Relaxed structures: Ta4WCr

One point defect at a time was put into Ta4WCr: Cr vacancy; W-on-Cr antisite; Ta vacancy (next to 1 Cr, 9 Ta and 4 W). The perfect cell has 24 atoms. Its lattice was held, and the atoms relaxed.

Ta4WCr (P4/mmm), relaxed in r2SCAN+rVV10:
{"group": "P4/mmm", "cell": {"a": 3.181, "c": 9.735}, "sites": [["Cr", "1d", 0.5, 0.5, 0.5], ["Ta", "2g", 0, 0, 0.3478], ["Ta", "2h", 0.5, 0.5, 0.1639], ["W", "1a", 0, 0, 0]]}

A neutral Cr vacancy in Ta4WCr (P4/mmm), 24-atom cell, relaxed in r2SCAN:
{"group": "I4/mmm", "cell": {"a": 6.38, "c": 19.527}, "sites": [["Cr", "2a", 0, 0, 0], ["Cr", "4c", 0, 0.5, 0], ["Ta", "4e", 0, 0, 0.1677], ["Ta", "4e", 0, 0, 0.3298], ["Ta", "8g", 0, 0.5, 0.1673], ["Ta", "16m", 0.2487, 0.2487, 0.4251], ["W", "8f", 0.25, 0.25, 0.25]]}

A neutral Cr vacancy in Ta4WCr (P4/mmm), 24-atom cell, relaxed in PBEsol:
{"group": "I4/mmm", "cell": {"a": 6.337, "c": 19.391}, "sites": [["Cr", "2a", 0, 0, 0], ["Cr", "4c", 0, 0.5, 0], ["Ta", "4e", 0, 0, 0.1673], ["Ta", "4e", 0, 0, 0.3305], ["Ta", "8g", 0, 0.5, 0.1669], ["Ta", "16m", 0.2487, 0.2487, 0.4248], ["W", "8f", 0.25, 0.25, 0.25]]}

A neutral Cr vacancy in Ta4WCr (P4/mmm), 24-atom cell, relaxed in r2SCAN+rVV10:
{"group": "I4/mmm", "cell": {"a": 6.362, "c": 19.471}, "sites": [["Cr", "2a", 0, 0, 0], ["Cr", "4c", 0, 0.5, 0], ["Ta", "4e", 0, 0, 0.1676], ["Ta", "4e", 0, 0, 0.3299], ["Ta", "8g", 0, 0.5, 0.1673], ["Ta", "16m", 0.2485, 0.2485, 0.4251], ["W", "8f", 0.25, 0.25, 0.25]]}

A neutral W-on-Cr antisite in Ta4WCr (P4/mmm), 24-atom cell, relaxed in r2SCAN:
{"group": "I4/mmm", "cell": {"a": 6.38, "c": 19.527}, "sites": [["Cr", "2a", 0, 0, 0], ["Cr", "4c", 0, 0.5, 0], ["Ta", "4e", 0, 0, 0.1689], ["Ta", "4e", 0, 0, 0.3317], ["Ta", "8g", 0, 0.5, 0.1685], ["Ta", "16m", 0.2469, 0.2469, 0.0771], ["W", "2b", 0, 0, 0.5], ["W", "8f", 0.25, 0.25, 0.25]]}

A neutral W-on-Cr antisite in Ta4WCr (P4/mmm), 24-atom cell, relaxed in PBEsol:
{"group": "I4/mmm", "cell": {"a": 6.337, "c": 19.391}, "sites": [["Cr", "2a", 0, 0, 0], ["Cr", "4c", 0, 0.5, 0], ["Ta", "4e", 0, 0, 0.1684], ["Ta", "4e", 0, 0, 0.3321], ["Ta", "8g", 0, 0.5, 0.168], ["Ta", "16m", 0.247, 0.247, 0.0776], ["W", "2b", 0, 0, 0.5], ["W", "8f", 0.25, 0.25, 0.25]]}

A neutral W-on-Cr antisite in Ta4WCr (P4/mmm), 24-atom cell, relaxed in r2SCAN+rVV10:
{"group": "I4/mmm", "cell": {"a": 6.362, "c": 19.471}, "sites": [["Cr", "2a", 0, 0, 0], ["Cr", "4c", 0, 0.5, 0], ["Ta", "4e", 0, 0, 0.1688], ["Ta", "4e", 0, 0, 0.3318], ["Ta", "8g", 0, 0.5, 0.1684], ["Ta", "16m", 0.2469, 0.2469, 0.0772], ["W", "2b", 0, 0, 0.5], ["W", "8f", 0.25, 0.25, 0.25]]}

A neutral Ta vacancy (next to 1 Cr, 9 Ta and 4 W) in Ta4WCr (P4/mmm), 24-atom cell, spin-polarized, relaxed in r2SCAN:
{"group": "I4mm", "cell": {"a": 6.38, "c": 19.527}, "sites": [["Cr", "2a", 0, 0, 0.5012], ["Cr", "2a", 0, 0, 0.9979], ["Cr", "4b", 0, 0.5, 0.4982], ["Ta", "2a", 0, 0, 0.1666], ["Ta", "2a", 0, 0, 0.669], ["Ta", "2a", 0, 0, 0.8336], ["Ta", "4b", 0, 0.5, 0.1691], ["Ta", "4b", 0, 0.5, 0.3316], ["Ta", "8c", 0.2408, 0.2408, 0.4218], ["Ta", "8c", 0.2478, 0.2478, 0.5766], ["W", "8c", 0.2475, 0.2475, 0.252]]}

A neutral Ta vacancy (next to 1 Cr, 9 Ta and 4 W) in Ta4WCr (P4/mmm), 24-atom cell, spin-polarized, relaxed in PBEsol:
{"group": "I4mm", "cell": {"a": 6.337, "c": 19.391}, "sites": [["Cr", "2a", 0, 0, 0.5006], ["Cr", "2a", 0, 0, 0.9993], ["Cr", "4b", 0, 0.5, 0.498], ["Ta", "2a", 0, 0, 0.1674], ["Ta", "2a", 0, 0, 0.6677], ["Ta", "2a", 0, 0, 0.8336], ["Ta", "4b", 0, 0.5, 0.1686], ["Ta", "4b", 0, 0.5, 0.3321], ["Ta", "8c", 0.2449, 0.2449, 0.4222], ["Ta", "8c", 0.2493, 0.2493, 0.0764], ["W", "8c", 0.2482, 0.2482, 0.2518]]}

A neutral Ta vacancy (next to 1 Cr, 9 Ta and 4 W) in Ta4WCr (P4/mmm), 24-atom cell, spin-polarized, relaxed in r2SCAN+rVV10:
{"group": "I4mm", "cell": {"a": 6.362, "c": 19.471}, "sites": [["Cr", "2a", 0, 0, 0.5012], ["Cr", "2a", 0, 0, 0.998], ["Cr", "4b", 0, 0.5, 0.4982], ["Ta", "2a", 0, 0, 0.1667], ["Ta", "2a", 0, 0, 0.6689], ["Ta", "2a", 0, 0, 0.8337], ["Ta", "4b", 0, 0.5, 0.169], ["Ta", "4b", 0, 0.5, 0.3317], ["Ta", "8c", 0.2411, 0.2411, 0.4217], ["Ta", "8c", 0.2482, 0.2482, 0.5766], ["W", "8c", 0.2474, 0.2474, 0.2521]]}
